Crystal record: BaYbB2O6 (R-3)

BaYbB2O6 was modelled from BaScB2O6 (R-3) by replacing Sc by Yb.

How was it computed?
The geometry is from PBEsol (our DFT code, 420 eV cutoff) under symmetry constraints. Values from the machine-learned potential SevenNet-0 follow a separate relaxation.

Computing times, on virtual CPUs of a shared AMD EPYC server
Method | k-points | One run
PBEsol (our DFT code) | 7×7×7 | 18 s on 1 CPU
r2SCAN (our DFT code) | 7×7×7 | 42 s on 1 CPU
OFR2 (VASP) | 7×7×7 | not given
SevenNet-0 | n/a | under 1 s on 1 CPU
One run is the wall time to compute the 10-atom cell from scratch, at fixed geometry with those k-points, plus any analysis of its bands, orbitals and charges, which differs between methods.

PBEsol: Without U the 4f levels lie too near the Fermi level.

Where are the atoms?
Trigonal, R-3 (No. 148, hexagonal axes), with a = 5.199 Å, c = 17.597 Å
B 6c (0, 0, 0.2399)
O 18f (0.0615, 0.2890, 0.2415)
Yb 3b (0, 0, 1/2)
Ba 3a (0, 0, 0)

Ba has 6 O at 2.71 Å; Yb has 6 O at 2.19 Å; B has 3 O at 1.37 Å.

What does the calculation predict?
Property | PBEsol | SevenNet-0
Formation energy (eV/atom) | −2.623 | −2.503
Volume per atom (Å³) | 13.73 | 15.08
Bulk modulus (GPa) | 78 | 53
Shear modulus (GPa) | 28 | 16
Debye temperature from elasticity (K) | 324 | 250
Highest TO phonon at Γ (cm⁻¹) | 1225 | 1134

It has no band gap in PBEsol. The hybrid HSE06 in the program VASP has no result, as it failed a test of convergence.

What is known of its stability?
At 0 K, PBEsol finds no imaginary vibration at the zone centre, though SevenNet-0 finds a vibration that is very soft or unstable.